Relaxed structures: TaNbP2

The amount of Ti in TaNbP2 was varied, by putting it in place of one Nb atom (site 1 of 2) in cells of 36 and 24 atoms. In each cell the atoms and the lattice relaxed.

Ti substituting for Nb (site 1 of 2) in TaNbP2 (C2), 11.1% Ti, relaxed in r2SCAN (VASP):
36
Lattice="0.0091 -5.7143 7.0586 0.0091 5.7143 7.0586 -7.0585 -5.7143 -0.0091" pbc="T T T"
Nb -3.519 -2.866 1.175
P -4.716 -4.772 2.338
Ta -0.003 -0.004 2.352
Ta -5.874 -2.855 3.528
Ta -1.172 -2.858 3.528
P -3.523 -1.904 3.529
Ta -4.691 -5.715 4.695
P -7.046 -4.767 4.696
P -2.343 -4.765 4.705
Ta -2.341 -0.004 4.703
Nb -5.884 -8.58 5.872
Nb -3.527 -2.863 5.873
P -5.875 -1.883 5.879
P -1.179 -1.914 5.879
Nb -1.171 2.851 5.881
P -2.354 0.932 7.049
P -7.039 -10.496 7.057
Nb -2.342 -5.722 7.056
P -4.697 -4.775 7.053
Ti -4.697 0.003 7.053
Nb 0.007 -0.008 7.058
P -5.864 -7.631 8.228
Nb -5.866 -2.863 8.232
Nb -1.163 -2.863 8.233
P -3.519 -1.883 8.226
P -1.155 3.8 8.236
Ta -4.702 -5.715 9.41
P -2.347 -4.767 9.409
Ta -2.348 0.001 9.413
P 0.009 0.949 9.409
Ta -3.519 -2.855 10.577
P -5.87 -1.904 10.576
P -1.163 -1.904 10.586
Ta -7.036 -5.714 11.751
P -4.677 -4.772 11.767
P -3.52 -1.917 12.936

Ti substituting for Nb (site 1 of 2) in TaNbP2 (C2), 11.1% Ti, relaxed in PBEsol (VASP):
36
Lattice="0.0118 -5.6493 7.022 0.0118 5.6493 7.022 -7.0222 -5.6493 -0.0118" pbc="T T T"
Nb -3.501 -2.83 1.167
P -4.69 -4.721 2.316
Ta -0.003 -0.001 2.342
Ta -5.842 -2.82 3.508
Ta -1.164 -2.821 3.509
P -3.504 -1.887 3.509
Ta -4.665 -5.647 4.668
P -7.008 -4.715 4.673
P -2.33 -4.713 4.683
Ta -2.326 -0.001 4.676
Nb -5.85 -8.479 5.839
Nb -3.507 -2.828 5.842
P -5.839 -1.863 5.851
P -1.17 -1.895 5.851
Nb -1.162 2.821 5.85
P -6.996 -10.379 7.017
Nb -2.326 -5.654 7.018
P -4.67 -4.723 7.014
Ti -4.67 0.005 7.014
Nb 0.009 -0.005 7.022
P -2.344 0.919 7.011
P -5.832 -7.548 8.18
Nb -5.832 -2.828 8.186
Nb -1.155 -2.828 8.19
P -3.5 -1.863 8.177
P -1.147 3.754 8.189
Ta -4.674 -5.647 9.361
P -2.331 -4.715 9.355
Ta -2.332 0.004 9.363
P 0.013 0.936 9.357
Ta -3.497 -2.82 10.521
P -5.835 -1.887 10.519
P -1.153 -1.887 10.531
Ta -6.996 -5.645 11.687
P -4.649 -4.721 11.712
P -3.495 -1.898 12.87

Ti substituting for Nb (site 1 of 2) in TaNbP2 (C2), 16.7% Ti, relaxed in r2SCAN (VASP):
24
Lattice="2.3524 -5.7099 0.0027 2.3604 0 7.0595 -7.0612 -5.7116 -0.0067" pbc="T T T"
P -4.699 -10.489 0.001
Ti -4.706 -5.714 -0.004
Nb -1.174 -8.573 1.178
P -3.526 -7.596 1.167
Nb 1.182 -2.867 1.182
P -1.167 -1.914 1.177
P -4.718 -4.767 2.337
Ta -2.359 -5.707 2.358
Ta 2.351 -5.716 2.353
P -0.002 -4.764 2.352
Ta -3.526 -8.564 3.524
P -1.175 -7.614 3.532
Ta -1.176 -2.861 3.53
P 1.179 -1.903 3.526
Ta -4.697 -5.709 4.692
Ta 0.01 -5.715 4.707
P -2.337 -4.771 4.716
P 2.363 -4.759 4.705
Nb -1.177 -8.579 5.873
P -3.528 -7.596 5.878
P 1.17 -7.624 5.886
Nb 1.177 -2.863 5.885
Nb 2.359 -5.713 7.059
P -0.004 -4.776 7.053

Ti substituting for Nb (site 1 of 2) in TaNbP2 (C2), 16.7% Ti, relaxed in PBEsol (VASP):
24
Lattice="2.3398 -5.6368 0.001 2.3468 0.0017 7.024 -7.0292 -5.6408 -0.005" pbc="T T T"
P -4.676 -10.361 0
Nb -1.172 -8.461 1.173
P -3.515 -7.501 1.156
Nb 1.177 -2.827 1.175
P -1.164 -1.894 1.169
Ta -2.35 -5.631 2.347
Ta 2.335 -5.638 2.341
P -4.698 -4.712 2.317
P -0.005 -4.705 2.336
Ta -3.512 -8.453 3.506
P -1.173 -7.522 3.514
Ta -1.172 -2.822 3.514
P 1.172 -1.883 3.508
Ta -4.677 -5.632 4.668
Ta 0.008 -5.638 4.681
P -2.33 -4.714 4.701
P 2.349 -4.699 4.684
Nb -1.176 -8.466 5.845
P -3.512 -7.502 5.854
P 1.162 -7.53 5.86
Nb 1.17 -2.822 5.855
Ti -2.339 -5.639 7.019
Nb 2.344 -5.635 7.023
P -0.012 -4.718 7.018
